Relaxed structures: Ge3Si7

One point defect at a time was put into Ge3Si7: Si vacancy (site 1 of 7); Ge vacancy (site 2 of 3). The perfect cell has 30 atoms. Its lattice was held, and the atoms relaxed.

Ge3Si7 (P1), relaxed in PBE (GPAW):
30
Lattice="1.51 -3.9293 -5.3399 -1.5123 -7.863 5.3424 -8.6944 1.9648 -5.3434" pbc="T T T"
Si -5.701 -1.964 -8.777
Si -4.207 -1.964 -6.939
Si -4.548 -3.93 -5.643
Ge -6.827 -7.862 -4.799
Ge -6.826 -3.931 -4.799
Ge -6.826 0 -4.8
Si -0.688 -3.93 -4.549
Ge -2.995 -7.862 -3.783
Ge -2.994 -3.931 -3.784
Si -7.212 -5.896 -3.435
Si -7.211 -1.966 -3.436
Si 0.749 -7.861 -2.659
Si 0.749 -3.93 -2.66
Ge -3.415 -9.827 -2.366
Ge -3.414 -5.896 -2.367
Ge -3.414 -1.966 -2.368
Si -5.719 -5.896 -1.597
Si -5.718 -1.966 -1.598
Si 0.359 -5.896 -1.365
Si 0.359 -1.965 -1.366
Si -1.852 -9.827 -0.508
Si -1.851 -5.897 -0.509
Si -1.85 -1.966 -0.509
Si -6.06 -7.863 -0.301
Si -6.059 -3.932 -0.302
Si -2.2 -7.863 0.792
Si -2.199 -3.932 0.792
Ge -4.505 -7.863 1.558
Si -0.762 -7.862 2.682
Si -1.152 -5.898 3.976

A neutral Si vacancy (site 1 of 7) in Ge3Si7 (P1), 30-atom cell, relaxed in PBE (GPAW):
29
Lattice="1.51 -3.9293 -5.3399 -1.5123 -7.863 5.3424 -8.6944 1.9648 -5.3434" pbc="T T T"
Si -5.65 -1.972 -8.748
Si -7.907 -1.978 -8.014
Si -4.043 -1.981 -6.933
Si -4.567 -3.918 -5.62
Ge -7.196 -7.82 -4.811
Ge -6.886 -3.918 -4.766
Ge -6.87 -0.034 -4.781
Si -0.505 -3.814 -4.689
Ge -2.874 -3.899 -3.855
Ge -3.125 -7.859 -3.792
Si -7.396 -1.994 -3.358
Si -7.427 -5.83 -3.334
Si 0.516 -7.97 -2.501
Ge -3.453 -5.856 -2.351
Ge -3.436 -1.977 -2.364
Ge -3.114 -9.876 -2.305
Si -5.801 -5.871 -1.588
Si -5.782 -1.978 -1.597
Si 0.288 -5.895 -1.36
Si 0.342 -1.968 -1.39
Si -0.817 -9.832 -0.871
Si -1.902 -5.892 -0.459
Si -1.848 -1.971 -0.49
Si -6.063 -7.892 -0.286
Si -6.309 -3.914 -0.285
Si -2.028 -8.016 0.681
Si -2.306 -3.92 0.838
Ge -4.369 -7.929 1.471
Si -1.005 -7.706 2.819

A neutral Ge vacancy (site 2 of 3) in Ge3Si7 (P1), 30-atom cell, spin-polarized, relaxed in PBE (GPAW):
29
Lattice="1.51 -3.9293 -5.3399 -1.5123 -7.863 5.3424 -8.6944 1.9648 -5.3434" pbc="T T T"
Si -5.654 -1.955 -8.744
Si -7.922 -1.958 -7.958
Si -4.13 -1.966 -6.914
Si -8.272 0.02 -6.657
Si -4.57 -3.902 -5.609
Ge -6.839 -7.869 -4.833
Ge -6.853 -3.928 -4.753
Ge -6.604 0.018 -4.771
Si -0.671 -3.906 -4.508
Ge -3.019 -8.008 -3.751
Ge -2.991 -3.764 -3.763
Si -7.319 -5.927 -3.451
Si -7.179 -1.932 -3.408
Si 0.746 -7.844 -2.675
Ge -3.401 -10.267 -2.488
Ge -3.444 -5.869 -2.424
Ge -3.359 -1.622 -2.391
Si -5.74 -5.918 -1.611
Si -5.665 -1.925 -1.564
Si 0.33 -5.91 -1.339
Si -1.921 -9.856 -0.559
Si -1.922 -5.914 -0.524
Si -1.83 -1.935 -0.476
Si -6.033 -3.946 -0.312
Si -5.674 -7.849 -0.183
Si -2.554 -7.893 0.685
Si -2.237 -3.944 0.778
Si -0.95 -7.883 2.597
Si -1.197 -5.899 3.944
